Triclinic CoS2O7 from first principles

CoS2O7 was modelled from MgS2O7 (P-1) by replacing Mg by Co.

We optimised the atoms and lattice with plane-wave PBEsol in VASP, keeping the symmetry. We then ran r2SCAN (VASP) on the result. For comparison we relaxed it with the machine-learned potential PET-OMat-S.

Computing times, on virtual CPUs of a shared AMD EPYC server
Method | k-points | One run
PBEsol (VASP) | 5×3×3 | not given
r2SCAN (VASP) | 5×3×3 | not given
HSE06 (VASP) | 3×2×2 | not given
PET-OMat-S | n/a | under 1 s on 1 CPU
PBEsol+DMFT (w2dynamics) | 8×6×4 | 25 min on 16 CPUs
One run is the wall time to compute the 20-atom cell from scratch, at fixed geometry with those k-points, plus any analysis of its bands, orbitals and charges, which differs between methods. DMFT's k-points and times are for primitive cells, which can have fewer atoms, and one run covers its bands and all the iterations of its loop.

The formation energy's elemental references include the S8 molecule. Bulk CoS2O7 was computed with parallel spins. At its relaxed geometry under PBEsol, one antiparallel start ends about 95 meV per magnetic atom higher, and no other order was tried.

Triclinic, P-1 (No. 2), with a = 4.847 Å, b = 6.955 Å, c = 8.186 Å, α = 92.8°, β = 94.2°, γ = 106.8°
O 2i (0.104, 0.821, 0.174), 2i (0.134, 0.322, 0.588), 2i (0.854, 0.145, 0.181), 2i (0.791, 0.482, 0.142), 2i (0.261, 0.565, 0.308), 2i (0.405, 0.192, 0.054), 2i (0.543, 0.263, 0.352)
Co 1a (0, 0, 0), 1h (1/2, 1/2, 1/2)
S 2i (0.022, 0.649, 0.272), 2i (0.634, 0.250, 0.187)

Co has 6 O at 2.03 to 2.07 Å; S has 4 O at 1.44 to 1.65 Å.

Property | Method and value
Band gap (eV) | PBEsol gives 0.19, r2SCAN gives 1.61
Formation energy (eV/atom) | PBEsol gives −1.248
Spin moment per atom (μB) | PBEsol gives 0.30, r2SCAN gives 0.30
Volume per atom (Å³) | PBEsol gives 13.14, PET-OMat-S gives 14.16
Bulk modulus (GPa) | PET-OMat-S gives 38

The PBEsol gap is so narrow that the bands may be crossed or inverted. Dynamical mean-field theory (PBEsol+DMFT in w2dynamics; U = 8.1 eV and J = 0.88 eV on Co d; a static U of 8 eV on O p and 3 eV on S p) describes the paramagnet at 600 K. Such results depend on U and J, and a gap is typically 0.6 eV off. The paramagnet is an insulator, whose states are 90% Co d just below the gap and 62% just above. It has a gap of about 4.5 eV and unscreened d moments of up to 2.9 μB.

At 0 K, PET-OMat-S finds no imaginary vibration in a supercell of 80 atoms.